Crystal record: Ta2Te2SeS (P3m1)

Ta2Te2SeS was built from TaSe2 (P-3m1) by replacing 25% of the Se by S in an ordered pattern, then replacing 66.7% of the Se by Te in an ordered pattern.

The geometry is from PBE+D3(BJ) (VASP, 450 eV cutoff) under symmetry constraints.

Computing times, on virtual CPUs of a shared server
Method | k-points | One run
PBE+D3(BJ) (VASP) | 12×12×3 | not given
r2SCAN (GPAW) | 12×12×3 | 4 min on 2 CPUs
One run is the wall time to compute the 6-atom cell from scratch, at fixed geometry with those k-points, plus any analysis of its bands, orbitals and charges, which differs between methods.

The density of states is a broadened average over interpolated bands, and can be 20% or more from the value at the Fermi level itself. The formation energy's elemental references include the S8 molecule.

The crystal is trigonal (P3m1). Its primitive cell in POSCAR format:
Ta2Te2SeS
1.0
1.7529 -3.0362 0
-3.5059 0 0
0 0 -12.6815
S Se Te Ta
1 1 2 2
Direct
0.6667 0.3333 0.6289
0.6667 0.3333 0.132
0.3333 0.6667 0.8534
0.3333 0.6667 0.3645
0 0 0.0044
0 0 0.5167

Formation energy (eV/atom): PBE+D3(BJ) gives −0.621
Volume per atom (Å³): PBE+D3(BJ) gives 22.50
Density of states within 0.4 eV of E_F (states/eV per atom): PBE+D3(BJ) gives 0.56

It has no band gap in PBE+D3(BJ), and the states at the Fermi level are mainly Ta d. Local-orbital rev-vdW-DF2 in the program CP2K disagrees on the volume per atom, giving 24.11 Å³.